Crystal record: PbCoS2 (P4/nmm)

PbCoS2 was derived from BaCoS2 (Cmme) by replacing Ba by Pb.

The geometry is from r2SCAN (VASP, 520 eV cutoff) under symmetry constraints. Single-point runs followed with MS-PBEl (VASP). Values from PBEsol (VASP) and the machine-learned potential PET-OMat-S follow a separate relaxation.

Computing times, on virtual CPUs of a shared Intel Xeon server
Method | k-points | One run
r2SCAN (VASP) | 9×9×5 | not given
r2SCAN (GPAW) | 9×9×5 | 6.5 min on 8 CPUs
PBEsol (VASP) | 9×9×5 | not given
MS-PBEl (VASP) | 9×9×5 | not given
HSE06 (VASP) | 8×8×4 | not given
PET-OMat-S | n/a | under 1 s on 1 CPU
PBEsol+DMFT (w2dynamics) | 8×8×4 | not given
One run is the wall time to compute the 8-atom cell from scratch, at fixed geometry with those k-points, plus any analysis of its bands, orbitals and charges, which differs between methods. HSE06 (VASP) takes its exact exchange from every second k-point along each axis. DMFT's k-points and times are for primitive cells, which can have fewer atoms, and one run covers its bands and all the iterations of its loop.

r2SCAN tends to overstate a metal's moments. The formation energy's elemental references include the S8 molecule. MS-PBEl is a meta-GGA “made simple”, meant for molecules on metals. The density of states is a broadened average over interpolated bands, and can be 20% or more from the value at the Fermi level itself. The spins were started parallel, and another order may lie lower.

The crystal is tetragonal (P4/nmm). Its primitive cell in fractional coordinates:
a, b, c = 4.306, 4.306, 8.844 Å; α, β, γ = 90°, 90°, 90°
S 0.75 0.75 0
S 0.25 0.25 0
S 0.25 0.75 0.6454
S 0.75 0.25 0.3546
Co 0.25 0.75 0.9146
Co 0.75 0.25 0.0854
Pb 0.25 0.75 0.3309
Pb 0.75 0.25 0.6691

At 0 K, PET-OMat-S finds it unstable, with imaginary vibration at the zone centre (down to 49i cm⁻¹).

Property | r2SCAN | PBEsol | PET-OMat-S | MS-PBEl
Formation energy (eV/atom) | −0.437 | −0.379 | −0.319 | n/a
Spin moment per atom (μB) | 0.42 | 0.04 | n/a | 0.31
Volume per atom (Å³) | 20.50 | 18.48 | 19.92 | n/a
Bulk modulus (GPa) | n/a | n/a | 61 | n/a
Density of states at E_F (states/eV per atom) | 0.38 | 0.61 | n/a | 0.33

It has no band gap in r2SCAN, and the states at the Fermi level are mainly Co d. r2SCAN-L in the program VASP has no result, as it failed a test of convergence. Dynamical mean-field theory (PBEsol+DMFT in w2dynamics; U = 7.3 eV and J = 0.88 eV on Co d; a static U of 3 eV on S p) describes the paramagnet at 600 K. Such results depend on U and J, and some true Mott insulators stay metals. The paramagnet is a metal whose quasiparticles are damped, so its mass enhancement is rough. It has a mass enhancement of 3.4 and unscreened d moments of up to 1.1 μB.